Computed properties of Nb4CrCuB4 (P4/m)

Nb4CrCuB4 was derived from Nb2FeB2 (P4/mbm) by replacing 50% of the Fe by Cr in an ordered pattern, then replacing Fe by Cu.

The geometry is from PBEsol (VASP, 520 eV cutoff) under symmetry constraints. Single-point runs followed with the hybrid HSE06 (our DFT code). Values from the machine-learned potential PET-OMat-S follow a separate relaxation.

Computing times, on virtual CPUs of a shared AMD EPYC server
Method | k-points | One run
PBEsol (VASP) | 5×5×9 | not given
r2SCAN (GPAW) | 5×5×9 | 1.7 min on 4 CPUs
SCAN+rVV10 (VASP) | 5×5×9 | not given
HSE06 (our DFT code) | 5×5×9 | not given
PET-OMat-S | n/a | under 1 s on 1 CPU
One run is the wall time to compute the 10-atom cell from scratch, at fixed geometry with those k-points, plus any analysis of its bands, orbitals and charges, which differs between methods.

The properties listed below are for a state with no moment on Cr. HSE06 tends to make a metal's bands too wide and its moments too large, so a GGA is often nearer to measurement. The density of states is a broadened average over interpolated bands, and can be 20% or more from the value at the Fermi level itself.

Property | PBEsol | HSE06 | PET-OMat-S
Formation energy (eV/atom) | −0.637 | n/a | −0.553
Volume per atom (Å³) | 11.23 | n/a | 11.63
Bulk modulus (GPa) | n/a | n/a | 243
Density of states at E_F (states/eV per atom) | 0.24 | 0.17 | n/a

It has no band gap in PBEsol, and the states at the Fermi level are mainly Nb d and Cr d. It has none in HSE06 either.

At 0 K, PET-OMat-S finds no imaginary vibration in a supercell of 20 atoms.

The crystal is tetragonal (P4/m). Its primitive cell in POSCAR format:
Nb4CrCuB4
1.0
5.8613 0 0
0 5.8613 0
0 0 3.2683
B Cr Cu Nb
4 1 1 4
Direct
0.3842 0.8991 0.5
0.6158 0.1009 0.5
0.1009 0.3842 0.5
0.8991 0.6158 0.5
0 0 0.5
0.5 0.5 0.5
0.1811 0.68 0
0.8189 0.32 0
0.32 0.1811 0
0.68 0.8189 0